Relaxed structures: Li3Tl

In Li3Tl, every Tl atom was replaced by Mg or Zn. Each began in the structure of Li3Tl, and the atoms and the lattice relaxed within its symmetry.

Li3Tl (Fm-3m), relaxed in PBEsol (VASP):
{"group": "Fm-3m", "cell": {"a": 6.577}, "sites": [["Li", "4a", 0, 0, 0], ["Li", "8c", 0.25, 0.25, 0.25], ["Tl", "4b", 0, 0, 0.5]]}

Li3Tl (Fm-3m), relaxed in LDA (ABINIT):
{"group": "Fm-3m", "cell": {"a": 6.449}, "sites": [["Li", "4a", 0, 0, 0], ["Li", "8c", 0.25, 0.25, 0.25], ["Tl", "4b", 0, 0, 0.5]]}

Li3Tl (Fm-3m), relaxed in TM (VASP):
{"group": "Fm-3m", "cell": {"a": 6.547}, "sites": [["Li", "4a", 0, 0, 0], ["Li", "8c", 0.25, 0.25, 0.25], ["Tl", "4b", 0, 0, 0.5]]}

Li3Tl (Fm-3m), relaxed in HSE06 (VASP):
{"group": "Fm-3m", "cell": {"a": 6.644}, "sites": [["Li", "4a", 0, 0, 0], ["Li", "8c", 0.25, 0.25, 0.25], ["Tl", "4b", 0, 0, 0.5]]}

Li3Tl (Fm-3m), relaxed in WC (SIESTA):
{"group": "Fm-3m", "cell": {"a": 6.623}, "sites": [["Li", "4a", 0, 0, 0], ["Li", "8c", 0.25, 0.25, 0.25], ["Tl", "4b", 0, 0, 0.5]]}

Li3Mg (Fm-3m), relaxed in PBEsol (VASP):
{"group": "Fm-3m", "cell": {"a": 6.835}, "sites": [["Li", "4a", 0, 0, 0], ["Li", "8c", 0.25, 0.25, 0.25], ["Mg", "4b", 0, 0, 0.5]]}

Li3Mg (Fm-3m), relaxed in HSE06 (VASP):
{"group": "Fm-3m", "cell": {"a": 6.887}, "sites": [["Li", "4a", 0, 0, 0], ["Li", "8c", 0.25, 0.25, 0.25], ["Mg", "4b", 0, 0, 0.5]]}

Li3Mg (Fm-3m), relaxed in WC (SIESTA):
{"group": "Fm-3m", "cell": {"a": 6.86}, "sites": [["Li", "4a", 0, 0, 0], ["Li", "8c", 0.25, 0.25, 0.25], ["Mg", "4b", 0, 0, 0.5]]}

Li3Zn (Fm-3m), relaxed in PBEsol (VASP):
{"group": "Fm-3m", "cell": {"a": 6.331}, "sites": [["Li", "4a", 0, 0, 0], ["Li", "8c", 0.25, 0.25, 0.25], ["Zn", "4b", 0, 0, 0.5]]}

Li3Zn (Fm-3m), relaxed in r2SCAN (GPAW):
{"group": "Fm-3m", "cell": {"a": 6.414}, "sites": [["Li", "4a", 0, 0, 0], ["Li", "8c", 0.25, 0.25, 0.25], ["Zn", "4b", 0, 0, 0.5]]}

Li3Zn (Fm-3m), relaxed in TM (VASP):
{"group": "Fm-3m", "cell": {"a": 6.281}, "sites": [["Li", "4a", 0, 0, 0], ["Li", "8c", 0.25, 0.25, 0.25], ["Zn", "4b", 0, 0, 0.5]]}

Li3Zn (Fm-3m), relaxed in HSE06 (VASP):
{"group": "Fm-3m", "cell": {"a": 6.439}, "sites": [["Li", "4a", 0, 0, 0], ["Li", "8c", 0.25, 0.25, 0.25], ["Zn", "4b", 0, 0, 0.5]]}

Li3Zn (Fm-3m), relaxed in WC (SIESTA):
{"group": "Fm-3m", "cell": {"a": 6.254}, "sites": [["Li", "4a", 0, 0, 0], ["Li", "8c", 0.25, 0.25, 0.25], ["Zn", "4b", 0, 0, 0.5]]}

Li3Mg (Fm-3m), held on the lattice of Li3Tl, relaxed in PBEsol (VASP):
{"group": "Fm-3m", "cell": {"a": 6.577}, "sites": [["Li", "4a", 0, 0, 0], ["Li", "8c", 0.25, 0.25, 0.25], ["Mg", "4b", 0, 0, 0.5]]}

Li3Mg (Fm-3m), held on the lattice of Li3Tl, relaxed in LDA (ABINIT):
{"group": "Fm-3m", "cell": {"a": 6.449}, "sites": [["Li", "4a", 0, 0, 0], ["Li", "8c", 0.25, 0.25, 0.25], ["Mg", "4b", 0, 0, 0.5]]}

Li3Mg (Fm-3m), held on the lattice of Li3Tl, relaxed in r2SCAN (GPAW):
{"group": "Fm-3m", "cell": {"a": 6.65}, "sites": [["Li", "4a", 0, 0, 0], ["Li", "8c", 0.25, 0.25, 0.25], ["Mg", "4b", 0, 0, 0.5]]}

Li3Mg (Fm-3m), held on the lattice of Li3Tl, relaxed in TM (VASP):
{"group": "Fm-3m", "cell": {"a": 6.547}, "sites": [["Li", "4a", 0, 0, 0], ["Li", "8c", 0.25, 0.25, 0.25], ["Mg", "4b", 0, 0, 0.5]]}

Li3Mg (Fm-3m), held on the lattice of Li3Tl, relaxed in HSE06 (VASP):
{"group": "Fm-3m", "cell": {"a": 6.643}, "sites": [["Li", "4a", 0, 0, 0], ["Li", "8c", 0.25, 0.25, 0.25], ["Mg", "4b", 0, 0, 0.5]]}

Li3Mg (Fm-3m), held on the lattice of Li3Tl, relaxed in WC (SIESTA):
{"group": "Fm-3m", "cell": {"a": 6.624}, "sites": [["Li", "4a", 0, 0, 0], ["Li", "8c", 0.25, 0.25, 0.25], ["Mg", "4b", 0, 0, 0.5]]}
